Relaxed structures: Mg3RhAg2

In Mg3RhAg2, every Ag atom was replaced by Cu or Cd. Each began in the structure of Mg3RhAg2, and the atoms and the lattice relaxed within its symmetry.

Mg3RhAg2 (P4/mmm), relaxed in PBEsol (VASP):
{"group": "P4/mmm", "cell": {"a": 3.156, "c": 10.024}, "sites": [["Ag", "2h", 0.5, 0.5, 0.1781], ["Mg", "1a", 0, 0, 0], ["Mg", "2g", 0, 0, 0.3537], ["Rh", "1d", 0.5, 0.5, 0.5]]}

Mg3RhAg2 (P4/mmm), relaxed in optPBE-vdW (VASP):
{"group": "P4/mmm", "cell": {"a": 3.205, "c": 10.16}, "sites": [["Ag", "2h", 0.5, 0.5, 0.1776], ["Mg", "1a", 0, 0, 0], ["Mg", "2g", 0, 0, 0.3549], ["Rh", "1d", 0.5, 0.5, 0.5]]}

Mg3RhAg2 (P4/mmm), relaxed in LDA (GPAW):
{"group": "P4/mmm", "cell": {"a": 3.121, "c": 9.866}, "sites": [["Ag", "2h", 0.5, 0.5, 0.1773], ["Mg", "1a", 0, 0, 0], ["Mg", "2g", 0, 0, 0.3526], ["Rh", "1d", 0.5, 0.5, 0.5]]}

Mg3RhCu2 (P4/mmm), relaxed in PBEsol (VASP):
{"group": "P4/mmm", "cell": {"a": 3.12, "c": 9.218}, "sites": [["Cu", "2h", 0.5, 0.5, 0.1703], ["Mg", "1a", 0, 0, 0], ["Mg", "2g", 0, 0, 0.3396], ["Rh", "1d", 0.5, 0.5, 0.5]]}

Mg3RhCu2 (P4/mmm), relaxed in optPBE-vdW (VASP):
{"group": "P4/mmm", "cell": {"a": 3.157, "c": 9.387}, "sites": [["Cu", "2h", 0.5, 0.5, 0.1702], ["Mg", "1a", 0, 0, 0], ["Mg", "2g", 0, 0, 0.3406], ["Rh", "1d", 0.5, 0.5, 0.5]]}

Mg3RhCu2 (P4/mmm), relaxed in LDA (GPAW):
{"group": "P4/mmm", "cell": {"a": 3.081, "c": 9.063}, "sites": [["Cu", "2h", 0.5, 0.5, 0.169], ["Mg", "1a", 0, 0, 0], ["Mg", "2g", 0, 0, 0.3382], ["Rh", "1d", 0.5, 0.5, 0.5]]}

Mg3RhCd2 (P4/mmm), relaxed in optPBE-vdW (VASP):
{"group": "P4/mmm", "cell": {"a": 3.307, "c": 10.508}, "sites": [["Cd", "2h", 0.5, 0.5, 0.186], ["Mg", "1a", 0, 0, 0], ["Mg", "2g", 0, 0, 0.3667], ["Rh", "1d", 0.5, 0.5, 0.5]]}

Mg3RhCd2 (P4/mmm), relaxed in LDA (GPAW):
{"group": "P4/mmm", "cell": {"a": 3.237, "c": 10.003}, "sites": [["Cd", "2h", 0.5, 0.5, 0.1869], ["Mg", "1a", 0, 0, 0], ["Mg", "2g", 0, 0, 0.3632], ["Rh", "1d", 0.5, 0.5, 0.5]]}

Mg3RhCd2 (P4/mmm), relaxed in r2SCAN (VASP):
{"group": "P4/mmm", "cell": {"a": 3.285, "c": 10.27}, "sites": [["Cd", "2h", 0.5, 0.5, 0.1874], ["Mg", "1a", 0, 0, 0], ["Mg", "2g", 0, 0, 0.3654], ["Rh", "1d", 0.5, 0.5, 0.5]]}

Mg3RhCd2 (P4/mmm), held on the lattice of Mg3RhAg2, relaxed in PBEsol (VASP):
{"group": "P4/mmm", "cell": {"a": 3.156, "c": 10.023}, "sites": [["Cd", "2h", 0.5, 0.5, 0.1844], ["Mg", "1a", 0, 0, 0], ["Mg", "2g", 0, 0, 0.3619], ["Rh", "1d", 0.5, 0.5, 0.5]]}

Mg3RhCd2 (P4/mmm), held on the lattice of Mg3RhAg2, relaxed in optPBE-vdW (VASP):
{"group": "P4/mmm", "cell": {"a": 3.205, "c": 10.16}, "sites": [["Cd", "2h", 0.5, 0.5, 0.1838], ["Mg", "1a", 0, 0, 0], ["Mg", "2g", 0, 0, 0.3629], ["Rh", "1d", 0.5, 0.5, 0.5]]}

Mg3RhCd2 (P4/mmm), held on the lattice of Mg3RhAg2, relaxed in LDA (GPAW):
{"group": "P4/mmm", "cell": {"a": 3.12, "c": 9.867}, "sites": [["Cd", "2h", 0.5, 0.5, 0.1841], ["Mg", "1a", 0, 0, 0], ["Mg", "2g", 0, 0, 0.3608], ["Rh", "1d", 0.5, 0.5, 0.5]]}

Mg3RhCd2 (P4/mmm), held on the lattice of Mg3RhAg2, relaxed in r2SCAN (VASP):
{"group": "P4/mmm", "cell": {"a": 3.164, "c": 10.102}, "sites": [["Cd", "2h", 0.5, 0.5, 0.1847], ["Mg", "1a", 0, 0, 0], ["Mg", "2g", 0, 0, 0.363], ["Rh", "1d", 0.5, 0.5, 0.5]]}
